Cd2FeGaO5 (Cc)

The starting structure is that of Ca2MnGaO5 (Cc), with Mn replaced by Fe, and Ca replaced by Cd.

Method
VASP relaxed the atoms and the lattice in PBE+U, with PBE PAW potentials (O, Fe_pv, Ga_d, Cd), a 520 eV cutoff, Gaussian smearing of 0.05 eV, U = 5.3 eV on Fe d and 4×4×5 k-points along the computed cell's own vectors. r2SCAN was run once at that geometry, with no U, from the same starting spins. The spins are collinear and spin–orbit coupling is left out, so no moment has an orbital part. An atom's moment is the part within a sphere round it, so the atoms' moments needn't add up to the cell's. In a test, such moments on V to Ni lay typically 0.2 to 0.4 μB from measured ordered moments. In a test, a search of spin orders like the one below ended with antiparallel spins for three in four known antiferromagnets, and with parallel ones for seven in eight ferromagnets.

Computing times, on virtual CPUs of a shared server
Method | k-points | Work | Runs | Total CPU time
PBE+U (VASP) | 4×4×5 | 1 cell of 18 atoms, relaxed | 5 | 2.4 h
r2SCAN (VASP) | 4×4×5 | 1 cell of 18 atoms, fixed geometry | 1 | 2.2 h
A total includes any relaxation, mostly from another method's geometry, and further runs for band edges, spin states, other properties or references, whose cells and meshes can differ.

The PBE+U formation energy is against the pure elements, each relaxed by the same method but with no U on Fe. It includes the fitted corrections of Wang et al. (2021) that the Materials Project uses: −0.687 eV for each O and −2.256 eV for each Fe. In a test on known compounds, such values lay typically 0.05 eV per atom from measured enthalpies, and over 0.18 in one case of ten. It doesn't show whether the crystal is stable against other compounds.

Structure
The crystal is monoclinic (Cc). Its 18-atom cell in fractional coordinates:
a, b, c = 8.268, 8.268, 5.506 Å; α, β, γ = 109.29°, 109.29°, 40.34°
O 0.1207 0.8798 0.3776
O 0.8798 0.1207 0.8776
O 0.222 0.563 0.7084
O 0.7768 0.4394 0.4035
O 0.563 0.222 0.2084
O 0.4394 0.7768 0.9035
O 0.1908 0.2715 0.7911
O 0.715 0.8225 0.7331
O 0.8225 0.715 0.2331
O 0.2715 0.1908 0.2911
Fe 0.4991 0.9999 0.0115
Fe 0.9999 0.4991 0.5115
Ga 0.1811 0.8182 0.7223
Ga 0.8182 0.1811 0.2223
Cd 0.4222 0.8525 0.3895
Cd 0.5819 0.1436 0.5971
Cd 0.8525 0.4222 0.8895
Cd 0.1436 0.5819 0.0971

Spin moments in μB, in the same order of atoms:
PBE+U: 0.00 0.00 −0.04 −0.05 0.04 0.05 0.01 0.02 −0.02 −0.01 4.26 −4.26 0.00 0.00 0.00 0.00 0.00 0.00
r2SCAN: 0.00 0.00 −0.06 −0.06 0.06 0.06 0.02 0.03 −0.03 −0.02 4.06 −4.06 0.00 0.00 0.00 0.00 0.00 0.00

Results
Property | Method and value
Net spin moment of the 18-atom cell | PBE+U gives 0.00 μB, r2SCAN gives 0.00 μB
Formation energy | PBE+U gives −1.693 eV/atom
Volume | PBE+U gives 12.67 Å³ per atom

In PBE+U the state given has antiparallel spins that cancel, and a gap at the computed k-points. Its spins started with sizes of 5 μB on Fe. The crystal was first relaxed from a start with parallel spins, and one other pattern of signs was then tried at that geometry. That lay 129 meV per atom of Fe below the first state, so it was relaxed in its turn and is the one given. The first had parallel spins, with a net moment of 10.00 μB for this cell. An order that wasn't tried may lie lower. The relaxation kept the symmetry of the atoms and their starting spins. Any distortions of under 0.02 Å were then averaged out.